Relaxed structures: HfZr2TiO8

In HfZr2TiO8, every Zr atom was replaced by Ge, Nb or Ru. Each began in the structure of HfZr2TiO8, and the atoms and the lattice relaxed within its symmetry.

HfGe2TiO8 (Pmm2), unstable to distortion according to a learned potential, relaxed in PBEsol (VASP):
{"group": "Pmm2", "cell": {"a": 3.042, "b": 3.67, "c": 11.973}, "sites": [["Ge", "1a", 0, 0, 0.0238], ["Ge", "1d", 0.5, 0.5, 0.7343], ["Hf", "1a", 0, 0, 0.5319], ["O", "1b", 0, 0.5, 0.0772], ["O", "1b", 0, 0.5, 0.2956], ["O", "1b", 0, 0.5, 0.5991], ["O", "1b", 0, 0.5, 0.8143], ["O", "1c", 0.5, 0, 0.1576], ["O", "1c", 0.5, 0, 0.4342], ["O", "1c", 0.5, 0, 0.6773], ["O", "1c", 0.5, 0, 0.9425], ["Ti", "1d", 0.5, 0.5, 0.2122]]}

HfRu2TiO8 (Pmm2), held on the lattice of HfZr2TiO8, relaxed in PBEsol (VASP):
{"group": "Pmm2", "cell": {"a": 3.528, "b": 3.53, "c": 10.292}, "sites": [["Hf", "1a", 0, 0, 0.4962], ["O", "1b", 0, 0.5, 0.1177], ["O", "1b", 0, 0.5, 0.3542], ["O", "1b", 0, 0.5, 0.6039], ["O", "1b", 0, 0.5, 0.8628], ["O", "1c", 0.5, 0, 0.1295], ["O", "1c", 0.5, 0, 0.3815], ["O", "1c", 0.5, 0, 0.6574], ["O", "1c", 0.5, 0, 0.8946], ["Ru", "1a", 0, 0, 0.0025], ["Ru", "1d", 0.5, 0.5, 0.2437], ["Ti", "1d", 0.5, 0.5, 0.756]]}
